Relaxed structures: IrPt2PdSi4

In IrPt2PdSi4, one Si atom in 16 (site 3 of 4) was replaced by Al or In. All runs used one cell of 32 atoms, in which the atoms and the lattice relaxed.

IrPt2PdSi4 (Pm), relaxed in PBEsol (VASP):
{"group": "Pm", "cell": {"a": 5.494, "b": 3.541, "c": 5.989, "beta": 90.16}, "sites": [["Ir", "1a", 0.501, 0, 0.3076], ["Pd", "1b", 0.4991, 0.5, 0.6931], ["Pt", "1a", 0.0022, 0, 0.1929], ["Pt", "1b", 0.001, 0.5, 0.8043], ["Si", "1a", 0.1804, 0, 0.5787], ["Si", "1a", 0.6754, 0, 0.924], ["Si", "1b", 0.3289, 0.5, 0.0843], ["Si", "1b", 0.812, 0.5, 0.415]]}

Al substituting for Si (site 3 of 4) in IrPt2PdSi4 (Pm), 1 in 16, relaxed in PBEsol (VASP):
32
Lattice="-5.4605 0 5.991 5.4941 0 6.0221 -5.4773 7.1008 -0.0155" pbc="T T T"
Pd -2.747 1.777 1.844
Pd -2.732 5.313 1.839
Al 0.977 0 2.492
Si -4.477 3.559 2.523
Si -1.007 1.76 3.494
Si -6.484 5.34 3.478
Si -1.019 5.328 3.515
Ir -2.717 0 4.168
Ir 2.79 0 4.227
Ir -2.719 3.556 4.163
Pt 0.025 3.533 4.825
Pt -5.453 3.567 4.809
Pt 0.023 0 4.86
Si -3.663 1.778 5.498
Si 1.806 1.764 5.501
Si -3.672 5.336 5.486
Si -1.773 3.545 6.447
Si -7.25 3.556 6.431
Si -1.769 0 6.478
Si 3.754 0 6.498
Pt -5.479 1.849 7.128
Pt -0.002 5.252 7.144
Pt 0.026 1.784 7.191
Pt -5.452 5.317 7.175
Pd -2.715 1.788 7.846
Pd -2.731 5.324 7.851
Si 1.02 0 8.537
Si -4.46 3.541 8.53
Si -1.002 1.773 9.522
Ir -2.702 3.545 10.169
Pt 0.06 0 10.849
Si -3.646 5.322 11.505

In substituting for Si (site 3 of 4) in IrPt2PdSi4 (Pm), 1 in 16, relaxed in PBEsol (VASP):
32
Lattice="-5.4851 0 6.0188 5.5372 0 6.0666 -5.5112 7.118 -0.0239" pbc="T T T"
Pd -2.694 5.255 1.827
Pd -2.767 1.777 1.863
In 1.019 0 2.463
Si -4.498 3.574 2.532
Si -1.05 1.762 3.526
Si -1.004 5.333 3.541
Si -6.561 5.356 3.502
Ir -2.742 0 4.202
Ir -2.738 3.579 4.187
Ir 2.862 0 4.336
Pt 0.026 3.503 4.827
Pt -5.485 3.615 4.804
Pt -0.001 0 4.952
Si -3.683 1.797 5.522
Si -3.694 5.359 5.528
Si 1.817 1.759 5.552
Si -7.294 3.548 6.429
Si -1.782 0 6.535
Si -1.783 3.57 6.453
Si 3.815 0 6.564
Pt -5.539 1.946 7.094
Pt -0.027 5.172 7.117
Pt -5.455 5.33 7.229
Pt 0.056 1.788 7.253
Pd -2.668 1.863 7.87
Pd -2.741 5.341 7.905
Si 1.044 0 8.598
Si -4.472 3.544 8.574
Si -0.978 1.785 9.584
Ir -2.712 3.539 10.23
Pt 0.084 0 10.911
Si -3.657 5.321 11.565
